Relaxed structures: Pt5NiGeSi2

Films of Pt5NiGeSi2 with (100) faces were cut to different thicknesses. Each has the bulk's composition, and bare surfaces. The in-plane lattice was held at the bulk's, and all atoms relaxed.

The (100) surface of Pt5NiGeSi2 (I-4m2), 3.9 Å film, relaxed in r2SCAN:
18
Lattice="18.0798 0 0 0 3.9123 0 0 0 14.9483" pbc="T T F"
Pt 15.811 0 5.456
Ge 17.338 1.956 5.548
Pt 13.381 0 6.483
Pt 0.341 0 6.612
Pt 8.102 0 6.811
Si 12.057 1.956 6.771
Ni 14.863 1.956 6.988
Pt 10.773 0 7.062
Si 6.773 1.956 7.128
Si 15.813 0 7.821
Pt 1.733 1.956 7.886
Ni 5.823 0 7.96
Pt 17.142 1.956 8.137
Si 3.018 0 8.178
Pt 9.381 1.956 8.336
Pt 4.341 1.956 8.465
Ge 8.298 0 9.4
Pt 6.771 1.956 9.492

The (100) surface of Pt5NiGeSi2 (I-4m2), 3.9 Å film, relaxed in PBEsol:
18
Lattice="18.0381 0 0 0 3.8965 0 0 0 14.9483" pbc="T T F"
Pt 15.761 0 5.472
Ge 17.281 1.948 5.565
Pt 13.356 0 6.529
Pt 0.317 0 6.65
Pt 8.094 0 6.781
Si 12.036 1.948 6.814
Ni 14.85 1.948 6.987
Pt 10.745 0 7.079
Si 6.77 1.948 7.104
Si 15.789 0 7.844
Pt 1.726 1.948 7.869
Ni 5.831 0 7.961
Si 3.017 0 8.135
Pt 17.113 1.948 8.167
Pt 9.336 1.948 8.298
Pt 4.337 1.948 8.42
Ge 8.262 0 9.383
Pt 6.742 1.948 9.477

The (100) surface of Pt5NiGeSi2 (I-4m2), 5.8 Å film, relaxed in r2SCAN (doubtful: the cell's symmetry or starting geometry may have kept it from a lower structure):
27
Lattice="18.0798 0 0 0 3.9123 0 0 0 16.8965" pbc="T T F"
Ge 18.071 1.956 6.208
Pt 1.426 0 6.523
Pt 16.628 0 6.479
Pt 6.999 0 6.6
Pt 11.008 0 6.598
Pt 13.756 0 6.609
Si 5.755 1.956 6.581
Si 12.326 1.956 6.639
Ni 4.394 0 6.7
Si 2.871 0 8.448
Ge 9.05 0 8.448
Si 15.214 0 8.448
Pt 1.405 1.956 8.448
Pt 4.268 1.956 8.448
Pt 7.528 1.956 8.448
Pt 10.649 1.956 8.448
Ni 13.857 1.956 8.448
Pt 16.59 1.956 8.448
Ni 4.394 0 10.196
Pt 6.999 0 10.296
Pt 11.008 0 10.298
Pt 13.756 0 10.288
Si 5.755 1.956 10.316
Si 12.326 1.956 10.257
Pt 1.426 0 10.374
Pt 16.628 0 10.418
Ge 18.071 1.956 10.688

The (100) surface of Pt5NiGeSi2 (I-4m2), 5.8 Å film, relaxed in PBEsol (doubtful: the cell's symmetry or starting geometry may have kept it from a lower structure):
27
Lattice="18.0381 0 0 0 3.8965 0 0 0 16.8965" pbc="T T F"
Ge 0.031 1.948 6.19
Pt 1.464 0 6.52
Pt 16.623 0 6.477
Si 5.685 1.948 6.511
Pt 6.937 0 6.597
Pt 13.752 0 6.645
Ni 4.334 0 6.666
Pt 11 0 6.652
Si 12.308 1.948 6.774
Si 2.89 0 8.448
Ge 8.914 0 8.448
Si 15.254 0 8.448
Pt 1.443 1.948 8.448
Pt 4.288 1.948 8.448
Pt 7.359 1.948 8.448
Pt 10.462 1.948 8.448
Ni 13.946 1.948 8.448
Pt 16.651 1.948 8.448
Si 12.308 1.948 10.123
Ni 4.334 0 10.231
Pt 11 0 10.244
Pt 6.937 0 10.3
Pt 13.752 0 10.251
Pt 1.464 0 10.377
Pt 16.623 0 10.42
Si 5.685 1.948 10.386
Ge 0.031 1.948 10.706

The (100) surface of Pt5NiGeSi2 (I-4m2), 7.8 Å film, relaxed in r2SCAN:
36
Lattice="18.0798 0 0 0 3.9123 0 0 0 18.8448" pbc="T T F"
Pt 6.545 0 6.007
Si 5.294 1.956 6.169
Ge 0.084 1.956 6.522
Pt 11.281 0 6.577
Ni 4.054 0 6.666
Pt 1.525 0 6.819
Pt 13.996 0 7.026
Si 12.53 1.956 6.987
Pt 16.819 0 7.122
Ge 8.865 0 7.193
Pt 7.407 1.956 7.706
Pt 10.327 1.956 8.23
Pt 4.369 1.956 8.4
Pt 1.49 1.956 8.747
Si 2.957 0 8.814
Ni 14.006 1.956 8.785
Si 15.347 0 9.005
Pt 16.782 1.956 9.142
Pt 7.742 0 9.703
Si 6.307 1.956 9.839
Si 11.997 1.956 10.031
Ni 4.967 0 10.06
Pt 10.53 0 10.098
Pt 13.409 0 10.444
Pt 1.287 0 10.615
Pt 16.447 0 11.139
Pt 7.779 1.956 11.723
Ge 17.905 1.956 11.652
Pt 4.956 1.956 11.819
Si 3.49 0 11.857
Pt 10.565 1.956 12.026
Ni 13.094 1.956 12.179
Ge 9.123 0 12.323
Pt 2.241 1.956 12.268
Si 14.333 0 12.676
Pt 15.585 1.956 12.838

The (100) surface of Pt5NiGeSi2 (I-4m2), 7.8 Å film, relaxed in PBEsol:
36
Lattice="18.0381 0 0 0 3.8965 0 0 0 18.8448" pbc="T T F"
Pt 6.52 0 5.996
Si 5.251 1.948 6.157
Ge 0.09 1.948 6.534
Pt 11.273 0 6.643
Ni 4.039 0 6.682
Pt 1.536 0 6.844
Si 12.517 1.948 7.048
Pt 13.987 0 7.055
Ge 8.837 0 7.165
Pt 16.796 0 7.171
Pt 7.361 1.948 7.68
Pt 10.232 1.948 8.235
Pt 4.351 1.948 8.398
Pt 1.48 1.948 8.761
Ni 14.008 1.948 8.813
Si 2.949 0 8.86
Si 15.323 0 9.035
Pt 16.773 1.948 9.184
Pt 7.754 0 9.661
Si 6.304 1.948 9.81
Ni 4.989 0 10.032
Si 11.968 1.948 9.985
Pt 10.499 0 10.084
Pt 13.37 0 10.447
Pt 1.213 0 10.61
Pt 16.38 0 11.165
Pt 7.777 1.948 11.673
Ge 17.856 1.948 11.68
Si 3.498 0 11.797
Pt 4.968 1.948 11.789
Pt 10.555 1.948 12.001
Pt 2.254 1.948 12.202
Ni 13.058 1.948 12.163
Ge 9.109 0 12.311
Si 14.27 0 12.688
Pt 15.539 1.948 12.849
